Relaxed structures: URh2Si2

One point defect at a time was put into URh2Si2: Rh vacancy; Si-on-Rh antisite; U vacancy. The perfect cell has 30 atoms. In each cell the atoms and the lattice relaxed.

URh2Si2 (Fmmm), spin-polarized, relaxed in PBEsol:
{"group": "Fmmm", "cell": {"a": 5.611, "b": 5.615, "c": 9.983}, "sites": [["Rh", "8f", 0.25, 0.25, 0.25], ["Si", "8i", 0, 0, 0.3837], ["U", "4a", 0, 0, 0]]}

A neutral U vacancy in URh2Si2 (Fmmm), 30-atom cell, spin-polarized, relaxed in PBEsol:
{"group": "C2/m", "cell": {"a": 12.549, "b": 9.951, "c": 7.945, "beta": 108.37}, "sites": [["Rh", "8j", 0, 0.2528, 0.2526], ["Rh", "8j", 0.1675, 0.2483, 0.5834], ["Rh", "8j", 0.1685, 0.2547, 0.085], ["Si", "4g", 0, 0.3829, 0], ["Si", "4h", 0, 0.3829, 0.5], ["Si", "8j", 0.1627, 0.1188, 0.8378], ["Si", "8j", 0.1633, 0.1189, 0.326], ["U", "2c", 0, 0, 0.5], ["U", "4i", 0.1677, 0.5, 0.8322], ["U", "4i", 0.1716, 0.5, 0.3377]]}
